Orthorhombic Cs2CaSe2 from first principles

The starting structure is a calculated one from the Alexandria database (agm005962782).

How was it computed?
Our DFT code relaxed the cell in HSE06, with our DFT code's soft PAW datasets, plane waves to 420 eV, Gaussian smearing of 0.02 eV. That geometry also served for G0W0@r2SCAN (VASP). A copy was also relaxed with r2SCAN (our DFT code).

Computing times, on virtual CPUs of a shared AMD EPYC server
Method | k-points | One run
HSE06 (our DFT code) | 4×4×5 | 92 s on 6 CPUs
HSE06 (VASP) | 2×2×2 | not given
r2SCAN (our DFT code) | 4×4×5 | 1.7 min on 1 CPU
OFR2 (VASP) | 4×4×5 | not given
r2SCAN+SOC (our DFT code) | 4×4×5 | 83 s on 4 CPUs
HISS+SOC (our DFT code) | 2×2×2 | 2.8 min on 4 CPUs
G0W0@r2SCAN (VASP) | 3×3×3 | not given
One run is the wall time to compute the 10-atom cell from scratch, at fixed geometry with those k-points, plus any analysis of its bands, orbitals and charges, which differs between methods. Semilocal runs correct the energies, forces and stresses of HSE06 (VASP) and HISS+SOC (our DFT code) for a coarse k-mesh, and a single run's time leaves them out.

The G0W0@r2SCAN k-mesh misses a band edge, which was reached by a step of 0.09 eV along the r2SCAN bands.

What does the calculation predict?
Band gap (eV): HSE06 gives 3.05, G0W0@r2SCAN gives 3.68, r2SCAN gives 2.76
Formation energy (eV/atom): HSE06 gives −1.555, r2SCAN gives −1.667
Volume per atom (Å³): HSE06 gives 42.63, r2SCAN gives 42.27
Harmonic-mean electron mass (m_e): r2SCAN gives 0.326
Harmonic-mean hole mass (m_e): r2SCAN gives 1.22

In HSE06 the gap is indirect; the valence edge is mainly Se p; the conduction edge is mainly Se s and Cs s.

What is known of its stability?
At 0 K, PBEsol in our DFT code finds no imaginary vibration at the zone centre.

Where are the atoms?
The crystal is orthorhombic (Ibam). Its primitive cell in POSCAR format:
Cs2CaSe2
1.0
4.0296 -7.1741 -3.6864
4.0296 7.1741 -3.6864
0 0 7.3729
Ca Se Cs
2 4 4
Direct
0 0 0.75
0 0 0.25
0.0962 0.2999 0.698
0.9038 0.7001 0.302
0.2999 0.0962 0.198
0.7001 0.9038 0.802
0.7922 0.4935 0.6428
0.2078 0.5065 0.3572
0.4935 0.7922 0.1428
0.5065 0.2078 0.8572